Relaxed structures: YN

In YN, one Y atom in 16 was replaced by Ti or Hf. All runs used one cell of 32 atoms, in which the atoms and the lattice relaxed.

Ti substituting for Y in YN (Fm-3m), 1 in 16, relaxed in r2SCAN (VASP):
{"group": "Fmm2", "cell": {"a": 9.695, "b": 13.756, "c": 13.769}, "sites": [["N", "8b", 0.25, 0.25, 0.2512], ["N", "8b", 0.25, 0.25, 0.499], ["N", "8c", 0, 0.1107, 0.8872], ["N", "8c", 0, 0.1245, 0.6257], ["N", "8c", 0, 0.1249, 0.3768], ["N", "8c", 0, 0.1271, 0.1264], ["N", "8d", 0.2334, 0, 0.9984], ["N", "8d", 0.2494, 0, 0.2485], ["Ti", "4a", 0, 0, 0.9833], ["Y", "4a", 0, 0, 0.2466], ["Y", "4a", 0, 0, 0.4995], ["Y", "4a", 0, 0, 0.7478], ["Y", "8c", 0, 0.2487, 0.2482], ["Y", "8c", 0, 0.249, 0.0017], ["Y", "16e", 0.2459, 0.1241, 0.1238], ["Y", "16e", 0.2497, 0.1243, 0.3754]]}

Ti substituting for Y in YN (Fm-3m), 1 in 16, relaxed in PBEsol (VASP):
{"group": "Fmm2", "cell": {"a": 9.615, "b": 13.636, "c": 13.644}, "sites": [["N", "8b", 0.25, 0.25, 0.2509], ["N", "8b", 0.25, 0.25, 0.4989], ["N", "8c", 0, 0.1111, 0.8871], ["N", "8c", 0, 0.1247, 0.3767], ["N", "8c", 0, 0.1247, 0.6259], ["N", "8c", 0, 0.1262, 0.1257], ["N", "8d", 0.2335, 0, 0.9986], ["N", "8d", 0.2496, 0, 0.2485], ["Ti", "4a", 0, 0, 0.9852], ["Y", "4a", 0, 0, 0.2468], ["Y", "4a", 0, 0, 0.4995], ["Y", "4a", 0, 0, 0.7484], ["Y", "8c", 0, 0.2488, 0.2483], ["Y", "8c", 0, 0.2489, 0.0014], ["Y", "16e", 0.2463, 0.1241, 0.1238], ["Y", "16e", 0.25, 0.1243, 0.3754]]}

Hf substituting for Y in YN (Fm-3m), 1 in 16, relaxed in r2SCAN (VASP):
{"group": "Im-3m", "cell": {"a": 9.732}, "sites": [["Hf", "2a", 0, 0, 0], ["N", "8c", 0.25, 0.25, 0.25], ["N", "12d", 0, 0.25, 0.5], ["N", "12e", 0, 0, 0.2368], ["Y", "6b", 0, 0, 0.5], ["Y", "24h", 0, 0.2492, 0.2492]]}

Hf substituting for Y in YN (Fm-3m), 1 in 16, relaxed in PBEsol (VASP):
{"group": "Im-3m", "cell": {"a": 9.652}, "sites": [["Hf", "2a", 0, 0, 0], ["N", "8c", 0.25, 0.25, 0.25], ["N", "12d", 0, 0.25, 0.5], ["N", "12e", 0, 0, 0.2374], ["Y", "6b", 0, 0, 0.5], ["Y", "24h", 0, 0.2493, 0.2493]]}
